Crystal record: HfAuSiP (P4/nmm)

This crystal was built from ZrPtSiP (P4/nmm; itself made from ZrCuSiAs by substitution) by replacing Zr by Hf, then replacing Pt by Au.

How was it computed?
PBEsol: plane-wave DFT (Quantum ESPRESSO), gave the structure
PET-OMAD-S: machine-learned potential, relaxed for itself

Computing times, on virtual CPUs of a shared server
Method | k-points | One run
PBEsol (Quantum ESPRESSO) | 10×10×4 | 2.5 min on 8 CPUs
PET-OMAD-S | n/a | under 1 s on 1 CPU
One run is the wall time to compute the 8-atom cell from scratch, at fixed geometry with those k-points, plus any analysis of its bands, orbitals and charges, which differs between methods.

A machine-learned potential finds that this structure, once disturbed, distorts and gains at least 116 meV per atom. The formation energy's elemental references include orthorhombic P.

Where are the atoms?
The crystal is tetragonal (P4/nmm). Its primitive cell in fractional coordinates:
a, b, c = 3.682, 3.682, 9.735 Å; α, β, γ = 90°, 90°, 90°
Si 0.5 0.5 0
Si 0 0 0
P 0 0.5 0.2861
P 0.5 0 0.7139
Hf 0 0.5 0.7841
Hf 0.5 0 0.2159
Au 0 0 0.5
Au 0.5 0.5 0.5

Hf has 4 P at 2.69 and 4 Si at 2.79 Å.

What does the calculation predict?
Property | Method and value
Formation energy (eV/atom) | PBEsol gives −0.515, PET-OMAD-S gives −0.519
Volume per atom (Å³) | PBEsol gives 16.49, PET-OMAD-S gives 16.40

It has no band gap in PBEsol.

What is known of its stability?
At 0 K, PET-OMAD-S finds it unstable, with imaginary vibration at the zone centre (down to 79i cm⁻¹).